Computed properties of BeMg3Te4 (P-4m2)

This crystal was built from BeZn3Te4 (P-4m2; itself made from ZnTe by substitution) by replacing Zn by Mg.

Structure relaxed by r2SCAN in the program VASP. Also run on that structure: the hybrid HSE06 (VASP). Relaxed separately: PBEsol (VASP) and the machine-learned potential SevenNet-0.

Computing times, on virtual CPUs of a shared AMD EPYC server
Method | k-points | One run
r2SCAN (VASP) | 9×9×3 | not given
r2SCAN (GPAW) | 9×9×3 | 4.1 min on 8 CPUs
PBEsol (VASP) | 9×9×3 | not given
HSE06 (VASP) | 5×5×2 | not given
SevenNet-0 | n/a | under 1 s on 1 CPU
One run is the wall time to compute the 8-atom cell from scratch, at fixed geometry with those k-points, plus any analysis of its bands, orbitals and charges, which differs between methods.

Spin-orbit coupling is left out of the properties listed below, though the crystal holds Te.

The crystal is tetragonal (P-4m2). Its primitive cell in POSCAR format:
BeMg3Te4
1.0
4.3779 0 0
0 4.3779 0
0 0 12.83
Be Mg Te
1 3 4
Direct
0.5 0.5 0
0 0 0.2353
0.5 0.5 0.5
0 0 0.7647
0 0.5 0.3676
0.5 0 0.6324
0 0.5 0.8983
0.5 0 0.1017

Mg has 4 Te at 2.77 to 2.78 Å; Be has 4 Te at 2.55 Å.

Property | r2SCAN | HSE06 | PBEsol | SevenNet-0
Band gap (eV) | 2.83 | 3.17 | 2.29 | n/a
Formation energy (eV/atom) | −0.861 | n/a | −0.656 | −0.745
Volume per atom (Å³) | 30.74 | n/a | 30.30 | 31.27
Bulk modulus (GPa) | n/a | n/a | n/a | 43
Harmonic-mean electron mass (m_e) | 0.449 | n/a | 0.256 | n/a
Harmonic-mean hole mass (m_e) | 0.46 | n/a | 0.40 | n/a

In r2SCAN the gap is direct; the valence edge is mainly Te p; the conduction edge is mainly Be p and Te d.

At 0 K, SevenNet-0 finds no imaginary vibration in a supercell of 32 atoms.